Triclinic In4Si from first principles

This crystal was modelled from In4Ga (P-1) by replacing Ga by Si.

Our DFT code relaxed the cell in PBEsol, with our DFT code's soft PAW datasets, plane waves to 420 eV, Gaussian smearing of 0.1 eV. A copy was also relaxed with the hybrid HSE06 (our DFT code).

Computing times, on virtual CPUs of a shared AMD EPYC server
Method | k-points | One run
PBEsol (our DFT code) | 6×6×4 | 69 s on 1 CPU
r2SCAN (our DFT code) | 6×6×4 | 63 s on 1 CPU
r2SCAN (VASP) | 6×6×4 | not given
HSE06 (our DFT code) | 6×6×4 | 61 s on 6 CPUs
HISS (our DFT code) | 6×6×4 | 67 s on 6 CPUs
One run is the wall time to compute the 10-atom cell from scratch, at fixed geometry with those k-points, plus any analysis of its bands, orbitals and charges, which differs between methods.

An atom moved by 1.1 Å as the cell relaxed, so its bonds may not be those that it was built with. The cell's proportions changed by 38% as it relaxed. HSE06 tends to make a metal's bands too wide and its moments too large, so a GGA is often nearer to measurement. The density of states is a broadened average over interpolated bands, and can be 20% or more from the value at the Fermi level itself.

The crystal is triclinic (P-1). Its primitive cell in JSON:
{"lattice_angstrom": [[5.7163, 0.0633, -0.4593], [2.2119, 5.3126, 0.3107], [1.8664, 1.7324, 7.9738]], "species": ["Si", "Si", "In", "In", "In", "In", "In", "In", "In", "In"], "fractional": [[0.025, 0.8348, 0.2767], [0.975, 0.1652, 0.7233], [0.957, 0.3111, 0.3698], [0.043, 0.6889, 0.6302], [0.1922, 0.1858, 0.0023], [0.8078, 0.8142, 0.9977], [0.5423, 0.5579, 0.8072], [0.4577, 0.4421, 0.1928], [0.4866, 0.1562, 0.6242], [0.5134, 0.8438, 0.3758]]}

Method | Formation energy (eV/atom) | Volume per atom (Å³) | Density of states within 0.4 eV of E_F (states/eV per atom)
PBEsol | 0.146 | 24.08 | 0.41
HSE06 | 0.181 | 25.15 | 0.36

It has no band gap in PBEsol, and the states at the Fermi level are mainly In p and In s. It has none in HSE06 or HISS either. The machine-learned potential MACE-MPA-0 has no result, as it relaxes the crystal to another structure.

At 0 K, r2SCAN in our DFT code finds no imaginary vibration at the zone centre. In PBEsol it is unstable against its elements.